Computed properties of Ta6NiPt (Pm-3)

This crystal was modelled from Ta3Pt (Pm-3n) by replacing 50% of the Pt by Ni in an ordered pattern.

Our DFT code relaxed the cell in r2SCAN, with our DFT code's soft PAW datasets, plane waves to 500 eV, Gaussian smearing of 0.1 eV. A copy was also relaxed with the hybrid HSE06 (our DFT code), PBEsol (our DFT code) and the machine-learned potential MACE-MPA-0.

Computing times, on virtual CPUs of a shared AMD EPYC server
Method | k-points | One run
r2SCAN (our DFT code) | 8×8×8 | 44 s on 1 CPU
r2SCAN (VASP) | 8×8×8 | not given
PBEsol (our DFT code) | 8×8×8 | 30 s on 1 CPU
r2SCAN (our DFT code, second run) | 8×8×8 | 70 s on 2 CPUs
HISS (our DFT code) | 7×7×7 | 38 s on 8 CPUs
HSE06 (our DFT code) | 7×7×7 | 37 s on 8 CPUs
MACE-MPA-0 | n/a | under 1 s on 1 CPU
PBEsol+DMFT (w2dynamics) | 10×10×10 | not given
One run is the wall time to compute the 8-atom cell from scratch, at fixed geometry with those k-points, plus any analysis of its bands, orbitals and charges, which differs between methods. DMFT's k-points and times are for primitive cells, which can have fewer atoms, and one run covers its bands and all the iterations of its loop.

The properties listed below are for a state with no moment on Ni. HSE06 tends to make a metal's bands too wide and its moments too large, so a GGA is often nearer to measurement. The density of states is a broadened average over interpolated bands, and can be 20% or more from the value at the Fermi level itself. A review of the runs doubts the density of states, as the average over energy may be far from the value at the Fermi level itself, and can even change the other way.

Property | r2SCAN | HSE06 | PBEsol | MACE-MPA-0
Formation energy (eV/atom) | −0.266 | −0.278 | −0.255 | −0.251
Volume per atom (Å³) | 16.75 | 16.74 | 16.48 | 16.61
Bulk modulus (GPa) | n/a | 230 | 232 | 226
Density of states within 0.4 eV of E_F (states/eV per atom) | 0.94 | 0.74 | 0.99 | n/a
Shear modulus (GPa) | n/a | 110 | 106 | 96
Debye temperature from elasticity (K) | n/a | 334 | 327 | 313

It has no band gap in r2SCAN, and the states at the Fermi level are mainly Ta d. It has none in HISS or HSE06 either. The force field EAM disagrees on the shear modulus, giving 43 GPa. Dynamical mean-field theory (PBEsol+DMFT in w2dynamics; U = 8.5 eV and J = 0.93 eV on Ni d) describes the paramagnet at 600 K. Such results depend on U and J. The paramagnet is a Fermi liquid. It has a mass enhancement of 1.1 and no large unscreened d moment.

At 0 K, r2SCAN finds no imaginary vibration at the zone centre. Its r2SCAN energy of mixing from Ta3Pt and Ta3Ni in the Pm-3n structure is −3 meV/atom.

data_Ta6NiPt
_symmetry_space_group_name_H-M 'Pm-3'
_symmetry_Int_Tables_number 200
_cell_length_a 5.117
_cell_length_b 5.117
_cell_length_c 5.117
_cell_angle_alpha 90
_cell_angle_beta 90
_cell_angle_gamma 90
loop_
_atom_site_label
_atom_site_fract_x
_atom_site_fract_y
_atom_site_fract_z
Ta1 0 0.5 0.2488
Ni1 0 0 0
Pt1 0.5 0.5 0.5